Relaxed structures: LaYO4

Films of LaYO4 with (010) faces were cut to different thicknesses. Each has the bulk's composition, and bare surfaces. Indices refer to the conventional cell of the ordered crystal (Cm). The in-plane lattice was held at the bulk's, and all atoms relaxed.

LaYO4 (Cm), relaxed in r2SCAN+D3(BJ):
{"group": "Cm", "cell": {"a": 6.641, "b": 3.972, "c": 6.439, "beta": 97.98}, "sites": [["La", "2a", 0.4996, 0.5, 0.9993], ["O", "2a", 0.0515, 0, 0.3868], ["O", "2a", 0.1234, 0.5, 0.7868], ["O", "2a", 0.2818, 0.5, 0.6452], ["O", "2a", 0.3542, 0, 0.1056], ["Y", "2a", 0.3974, 0, 0.4612]]}

The (010) surface of LaYO4 (Cm), 4.0 Å film, relaxed in r2SCAN:
12
Lattice="6.4614 -0.0075 0 -0.9197 6.5962 0 0 0 14.9784" pbc="T T F"
O 1.701 4.936 6.346
O 3.632 2.818 6.399
La 5.944 3.224 6.526
O 5.578 0.921 6.679
O 0.573 5.852 6.666
Y 3.362 0.639 6.911
Y 2.902 3.937 8.068
O 1.033 2.554 8.313
O 5.118 4.219 8.3
La 5.485 6.522 8.452
O 2.161 1.638 8.633
O 3.172 6.116 8.58

The (010) surface of LaYO4 (Cm), 4.0 Å film, relaxed in PBEsol:
12
Lattice="6.3919 0.0001 0 -0.9021 6.552 0 0 0 14.9784" pbc="T T F"
O 3.598 2.814 6.414
O 1.678 4.886 6.359
La 5.896 3.213 6.541
O 0.56 5.814 6.644
O 5.529 0.927 6.668
Y 3.328 0.641 6.9
Y 2.877 3.917 8.079
O 1.011 2.538 8.334
O 5.078 4.203 8.311
La 5.445 6.489 8.438
O 2.129 1.61 8.619
O 3.147 6.09 8.564

The (010) surface of LaYO4 (Cm), 4.0 Å film, relaxed in r2SCAN+D3(BJ):
12
Lattice="6.4387 -0.0064 0 -0.9153 6.5767 0 0 0 14.9784" pbc="T T F"
O 1.698 4.919 6.344
O 3.616 2.814 6.396
La 5.928 3.221 6.52
O 5.563 0.917 6.675
O 0.565 5.833 6.654
Y 3.351 0.637 6.904
Y 2.893 3.925 8.074
O 1.022 2.544 8.324
O 5.105 4.205 8.303
La 5.47 6.509 8.458
O 2.156 1.63 8.634
O 3.159 6.102 8.582

The (010) surface of LaYO4 (Cm), 5.9 Å film, relaxed in r2SCAN:
18
Lattice="6.4614 -0.0075 0 -0.9197 6.5962 0 0 0 16.9567" pbc="T T F"
O 5.604 1.006 6.489
La 5.92 3.255 6.494
O 1.612 4.782 6.544
O 0.58 5.862 6.468
O 3.622 2.851 6.631
Y 3.42 0.673 6.685
O 2.051 1.433 8.478
O 1.005 2.484 8.478
Y 2.895 3.948 8.478
O 5.254 4.203 8.478
O 3.137 6.262 8.478
La -0.867 6.588 8.478
Y 3.42 0.673 10.271
O 3.622 2.851 10.326
O 1.612 4.782 10.413
O 5.604 1.006 10.467
La 5.92 3.255 10.463
O 0.58 5.862 10.489

The (010) surface of LaYO4 (Cm), 5.9 Å film, relaxed in PBEsol:
18
Lattice="6.3919 0.0001 0 -0.9021 6.552 0 0 0 16.9567" pbc="T T F"
O 5.551 1.006 6.504
La 5.872 3.245 6.511
O 0.575 5.816 6.478
O 3.585 2.844 6.637
O 1.591 4.733 6.558
Y 3.385 0.685 6.693
O 2.034 1.422 8.478
O 0.993 2.469 8.478
Y 2.87 3.933 8.478
O 5.202 4.183 8.478
O 3.104 6.228 8.478
La -0.849 6.544 8.478
Y 3.385 0.685 10.264
O 3.585 2.844 10.32
La 5.872 3.245 10.445
O 1.591 4.733 10.399
O 5.551 1.006 10.452
O 0.575 5.816 10.479

The (010) surface of LaYO4 (Cm), 5.9 Å film, relaxed in r2SCAN+D3(BJ):
18
Lattice="6.4387 -0.0064 0 -0.9153 6.5767 0 0 0 16.9567" pbc="T T F"
O 5.587 0.999 6.485
La 5.903 3.249 6.489
O 1.614 4.775 6.538
O 0.57 5.843 6.462
O 3.608 2.847 6.625
Y 3.407 0.668 6.681
O 2.049 1.433 8.478
O 0.997 2.478 8.478
Y 2.887 3.935 8.478
O 5.239 4.187 8.478
O 3.125 6.245 8.478
La -0.864 6.568 8.478
Y 3.407 0.668 10.276
O 3.608 2.847 10.332
O 1.614 4.775 10.419
O 5.587 0.999 10.472
La 5.903 3.249 10.468
O 0.57 5.843 10.495

The (010) surface of LaYO4 (Cm), 5.9 Å film, relaxed in HSE06:
18
Lattice="6.4626 -0.0106 0 -0.9231 6.5987 0 0 0 16.9567" pbc="T T F"
O 5.601 1.011 6.505
La 5.912 3.243 6.513
O 0.606 5.869 6.484
O 3.627 2.845 6.648
O 1.584 4.775 6.56
Y 3.425 0.682 6.702
O 2.032 1.433 8.478
O 1.016 2.473 8.478
Y 2.89 3.956 8.478
O 5.25 4.211 8.478
O 3.142 6.26 8.478
La -0.872 6.586 8.478
Y 3.425 0.682 10.255
O 3.627 2.845 10.308
La 5.912 3.243 10.443
O 1.584 4.775 10.397
O 5.601 1.011 10.452
O 0.606 5.869 10.473

The (010) surface of LaYO4 (Cm), 7.9 Å film, relaxed in r2SCAN:
24
Lattice="6.4614 -0.0075 0 -0.9197 6.5962 0 0 0 18.9351" pbc="T T F"
O 0.571 5.879 6.441
O 5.574 0.975 6.505
La 5.916 3.24 6.477
O 1.645 4.845 6.522
O 3.617 2.841 6.597
Y 3.391 0.649 6.78
O 1.021 2.484 8.413
Y 2.925 3.964 8.372
O 5.245 4.229 8.391
La -0.89 6.586 8.4
O 2.056 1.429 8.552
O 3.129 6.263 8.584
O 3.589 2.965 10.351
O 1.597 4.728 10.383
O 5.705 0.931 10.544
La -0.43 3.288 10.535
O 0.561 5.782 10.522
Y 3.385 0.666 10.563
Y 2.931 3.948 12.155
O 3.157 6.139 12.338
O 2.105 1.547 12.413
O 5.114 4.273 12.43
O 1.03 2.581 12.494
La 5.456 6.539 12.458

The (010) surface of LaYO4 (Cm), 7.9 Å film, relaxed in PBEsol:
24
Lattice="6.3919 0.0001 0 -0.9021 6.552 0 0 0 18.9351" pbc="T T F"
O 5.523 0.977 6.52
La 5.87 3.229 6.504
O 1.625 4.794 6.536
O 0.565 5.831 6.459
O 3.582 2.834 6.611
Y 3.355 0.659 6.787
O 1.005 2.469 8.424
Y 2.899 3.949 8.38
O 5.193 4.208 8.408
La -0.871 6.542 8.407
O 2.039 1.421 8.554
O 3.097 6.229 8.582
O 3.548 2.953 10.353
O 1.588 4.697 10.381
O 5.644 0.932 10.527
La -0.42 3.266 10.528
O 0.554 5.745 10.511
Y 3.35 0.673 10.555
Y 2.904 3.935 12.148
O 3.131 6.11 12.324
O 2.077 1.518 12.399
O 5.072 4.253 12.415
La 5.418 6.505 12.431
O 1.016 2.555 12.476

The (010) surface of LaYO4 (Cm), 7.9 Å film, relaxed in r2SCAN+D3(BJ):
24
Lattice="6.4387 -0.0064 0 -0.9153 6.5767 0 0 0 18.9351" pbc="T T F"
O 0.562 5.86 6.435
O 5.558 0.97 6.5
La 5.9 3.235 6.473
O 1.641 4.832 6.52
O 3.601 2.837 6.591
Y 3.379 0.647 6.775
O 1.013 2.478 8.415
Y 2.916 3.951 8.374
O 5.229 4.213 8.392
La -0.884 6.566 8.402
O 2.055 1.43 8.552
O 3.118 6.246 8.582
O 3.576 2.957 10.353
O 1.597 4.718 10.383
O 5.687 0.925 10.543
La -0.427 3.278 10.533
O 0.555 5.766 10.52
Y 3.374 0.663 10.561
Y 2.921 3.936 12.16
O 3.143 6.125 12.344
O 2.099 1.543 12.415
O 5.1 4.258 12.435
O 1.019 2.572 12.5
La 5.442 6.524 12.462

The (010) surface of LaYO4 (Cm), 7.9 Å film, relaxed in HSE06:
24
Lattice="6.4626 -0.0106 0 -0.9231 6.5987 0 0 0 18.9351" pbc="T T F"
O 5.568 0.976 6.526
La 5.905 3.225 6.505
O 1.639 4.856 6.535
O 0.592 5.883 6.468
O 3.625 2.834 6.62
Y 3.392 0.651 6.806
O 1.031 2.478 8.416
Y 2.925 3.971 8.373
O 5.241 4.236 8.398
La -0.899 6.584 8.403
O 2.032 1.429 8.552
O 3.133 6.26 8.595
O 3.594 2.961 10.34
O 1.571 4.728 10.383
O 5.703 0.936 10.537
La -0.437 3.285 10.532
O 0.57 5.777 10.519
Y 3.387 0.671 10.562
Y 2.931 3.95 12.129
O 3.164 6.133 12.315
O 2.1 1.557 12.4
O 5.106 4.276 12.409
La 5.444 6.524 12.43
O 1.054 2.584 12.468
